Crystal record: BaSrTa2N2Se4 (I4mm)

This crystal was modelled from SrTaNO2 (P4mm) by replacing 50% of the Sr by Ba in an ordered pattern, then replacing O by Se.

How was it computed?
r2SCAN: meta-GGA DFT (our DFT code), gave the structure
HSE06: hybrid DFT (VASP), at the r2SCAN geometry
PBEsol: plane-wave DFT (our DFT code), relaxed for itself

Computing times, on virtual CPUs of a shared Intel Xeon server
Method | k-points | One run
r2SCAN (our DFT code) | 8×8×8 | 4.4 min on 1 CPU
r2SCAN (GPAW) | 8×8×8 | not given
PBEsol (our DFT code) | 8×8×8 | 2.8 min on 1 CPU
TASK (VASP) | 8×8×8 | not given
r2SCAN+rVV10 (our DFT code) | 8×8×8 | 2.5 min on 1 CPU
HISS (our DFT code) | 4×4×4 | 2.3 min on 2 CPUs
HSE06 (VASP) | 4×4×4 | not given
One run is the wall time to compute the 10-atom cell from scratch, at fixed geometry with those k-points, plus any analysis of its bands, orbitals and charges, which differs between methods.

The cell's proportions changed by 30% as it relaxed. A machine-learned potential finds that this structure, once disturbed, distorts and gains at least 39 meV per atom. The density of states is a broadened average over interpolated bands, and can be 20% or more from the value at the Fermi level itself.

Where are the atoms?
The crystal is tetragonal (I4mm). Its primitive cell in extended XYZ format, in Å:
10
Lattice="-5.1591 5.1591 0 -5.1591 -5.1591 0 5.1591 0 4.2209" pbc="T T T"
N -2.58 -2.58 4.09
N -2.58 2.58 4.09
Se -7.727 0 1.808
Se -2.592 0 1.808
Se -5.159 -2.567 1.808
Se -5.159 2.567 1.808
Ba -5.159 0 4.002
Sr 0 0 4.004
Ta -2.58 -2.58 2.311
Ta -2.58 2.58 2.311

What does the calculation predict?
Property | Method and value
Band gap (eV) | r2SCAN gives 0.18, HSE06 gives 0.68, PBEsol gives 0.00
Formation energy (eV/atom) | r2SCAN gives −1.288, PBEsol gives −1.096
Volume per atom (Å³) | r2SCAN gives 22.47, PBEsol gives 21.58
Density of states at E_F (states/eV per atom) | PBEsol gives 0.18
Highest phonon at Γ (cm⁻¹) | PBEsol gives 952

The hybrid HISS in our DFT code disagrees on the band gap, giving 1.03 eV.

What is known of its stability?
At 0 K, PBEsol finds it unstable, with imaginary vibration at the zone centre (down to 52i cm⁻¹).